Relaxed structures: Ti5Co4Al

Films of Ti5Co4Al with (110) faces were cut to different thicknesses. Each has the bulk's composition, and bare surfaces. Indices refer to the conventional cell of the ordered crystal (P4/mmm). The in-plane lattice was held at the bulk's, and all atoms relaxed.

The (110) surface of Ti5Co4Al (P4/mmm), 4.1 Å film, spin-polarized, relaxed in PBEsol:
20
Lattice="16.1507 0 0 0 4.0689 0 0 0 15.0278" pbc="T T F"
Ti 0 2.034 6.421
Ti 2.933 2.034 6.427
Ti 13.217 2.034 6.427
Ti 5.896 2.034 6.52
Ti 10.255 2.034 6.52
Co 1.473 0 6.72
Co 4.424 0 6.738
Al 8.075 0 6.656
Co 11.726 0 6.738
Co 14.678 0 6.72
Co 1.473 2.034 8.307
Co 4.424 2.034 8.29
Co 11.726 2.034 8.29
Co 14.678 2.034 8.307
Al 8.075 2.034 8.372
Ti 5.896 0 8.508
Ti 10.255 0 8.508
Ti 0 0 8.607
Ti 2.933 0 8.601
Ti 13.217 0 8.601

The (110) surface of Ti5Co4Al (P4/mmm), 4.1 Å film, spin-polarized, relaxed in r2SCAN (doubtful):
20
Lattice="15.4884 0 0 0 4.2371 0 0 0 15.0278" pbc="T T F"
Ti 0 2.119 6.422
Ti 2.928 2.119 6.43
Ti 5.837 2.119 6.408
Ti 9.652 2.119 6.408
Ti 12.561 2.119 6.43
Al 7.744 0 6.549
Co 1.484 0 6.702
Co 4.502 0 6.693
Co 10.986 0 6.693
Co 14.004 0 6.702
Co 1.484 2.119 8.325
Co 4.502 2.119 8.335
Co 10.986 2.119 8.335
Co 14.004 2.119 8.325
Al 7.744 2.119 8.479
Ti 0 0 8.606
Ti 2.928 0 8.597
Ti 5.837 0 8.62
Ti 9.652 0 8.62
Ti 12.561 0 8.597

The (110) surface of Ti5Co4Al (P4/mmm), 6.1 Å film, spin-polarized, relaxed in PBEsol:
30
Lattice="16.1507 0 0 0 4.0689 0 0 0 17.0555" pbc="T T F"
Ti 0 2.034 6.337
Ti 2.92 2.034 6.346
Ti 13.231 2.034 6.346
Co 1.443 0 6.629
Al 8.075 0 6.643
Co 14.707 0 6.629
Co 4.368 0 6.715
Co 11.782 0 6.715
Ti 5.819 2.034 6.666
Ti 10.332 2.034 6.666
Ti 0 0 8.528
Ti 2.9 0 8.528
Ti 6.044 0 8.528
Ti 10.107 0 8.528
Ti 13.25 0 8.528
Co 1.422 2.034 8.528
Co 4.245 2.034 8.528
Al 8.075 2.034 8.528
Co 11.905 2.034 8.528
Co 14.729 2.034 8.528
Co 4.368 0 10.34
Co 11.782 0 10.34
Co 1.443 0 10.426
Al 8.075 0 10.413
Co 14.707 0 10.426
Ti 5.819 2.034 10.39
Ti 10.332 2.034 10.39
Ti 0 2.034 10.719
Ti 2.92 2.034 10.709
Ti 13.231 2.034 10.709

The (110) surface of Ti5Co4Al (P4/mmm), 6.1 Å film, spin-polarized, relaxed in r2SCAN (doubtful):
30
Lattice="15.4884 0 0 0 4.2371 0 0 0 17.0555" pbc="T T F"
Al 7.744 0 6.336
Ti 0 2.119 6.362
Ti 2.943 2.119 6.364
Ti 5.875 2.119 6.382
Ti 9.614 2.119 6.382
Ti 12.546 2.119 6.364
Co 1.498 0 6.627
Co 4.525 0 6.614
Co 10.964 0 6.614
Co 13.99 0 6.627
Ti 0 0 8.528
Ti 2.988 0 8.528
Ti 5.981 0 8.528
Ti 9.507 0 8.528
Ti 12.501 0 8.528
Co 1.489 2.119 8.528
Co 4.514 2.119 8.528
Al 7.744 2.119 8.528
Co 10.974 2.119 8.528
Co 14 2.119 8.528
Co 1.498 0 10.428
Co 4.525 0 10.442
Co 10.964 0 10.442
Co 13.99 0 10.428
Al 7.744 0 10.719
Ti 0 2.119 10.693
Ti 2.943 2.119 10.691
Ti 5.875 2.119 10.674
Ti 9.614 2.119 10.674
Ti 12.546 2.119 10.691

The (110) surface of Ti5Co4Al (P4/mmm), 8.1 Å film, spin-polarized, relaxed in PBEsol:
40
Lattice="16.1507 0 0 0 4.0689 0 0 0 19.0833" pbc="T T F"
Ti 0 2.034 6.303
Ti 2.947 2.034 6.333
Ti 13.204 2.034 6.333
Co 1.453 0 6.624
Co 14.698 0 6.624
Co 4.41 0 6.729
Al 8.075 0 6.672
Co 11.741 0 6.729
Ti 5.857 2.034 6.677
Ti 10.294 2.034 6.677
Ti 0 0 8.48
Ti 2.927 0 8.485
Ti 13.224 0 8.485
Co 1.431 2.034 8.46
Co 4.285 2.034 8.51
Al 8.075 2.034 8.516
Co 11.866 2.034 8.51
Co 14.72 2.034 8.46
Ti 6.015 0 8.598
Ti 10.135 0 8.598
Ti 6.015 2.034 10.485
Ti 10.135 2.034 10.485
Co 1.431 0 10.624
Co 4.285 0 10.573
Al 8.075 0 10.567
Co 11.866 0 10.573
Co 14.72 0 10.624
Ti 0 2.034 10.604
Ti 2.927 2.034 10.598
Ti 13.224 2.034 10.598
Ti 5.857 0 12.406
Ti 10.294 0 12.406
Co 4.41 2.034 12.354
Al 8.075 2.034 12.411
Co 11.741 2.034 12.354
Co 1.453 2.034 12.46
Co 14.698 2.034 12.46
Ti 0 0 12.78
Ti 2.947 0 12.75
Ti 13.204 0 12.75

The (110) surface of Ti5Co4Al (P4/mmm), 8.1 Å film, spin-polarized, relaxed in r2SCAN (doubtful):
40
Lattice="15.4884 0 0 0 4.2371 0 0 0 19.0833" pbc="T T F"
Al 7.744 0 6.283
Ti 0 2.119 6.322
Ti 2.953 2.119 6.329
Ti 5.863 2.119 6.334
Ti 9.626 2.119 6.334
Ti 12.535 2.119 6.329
Co 1.492 0 6.606
Co 4.513 0 6.584
Co 10.976 0 6.584
Co 13.996 0 6.606
Al 7.744 2.119 8.404
Ti 0 0 8.478
Ti 2.993 0 8.471
Ti 5.995 0 8.477
Ti 9.493 0 8.477
Ti 12.496 0 8.471
Co 1.487 2.119 8.451
Co 4.498 2.119 8.454
Co 10.99 2.119 8.454
Co 14.001 2.119 8.451
Co 1.487 0 10.632
Co 4.498 0 10.629
Co 10.99 0 10.629
Co 14.001 0 10.632
Ti 0 2.119 10.605
Ti 2.993 2.119 10.612
Ti 5.995 2.119 10.606
Ti 9.493 2.119 10.606
Ti 12.496 2.119 10.612
Al 7.744 0 10.679
Co 1.492 2.119 12.478
Co 4.513 2.119 12.5
Co 10.976 2.119 12.5
Co 13.996 2.119 12.478
Ti 5.863 0 12.749
Ti 9.626 0 12.749
Ti 0 0 12.761
Ti 2.953 0 12.754
Ti 12.535 0 12.754
Al 7.744 2.119 12.8
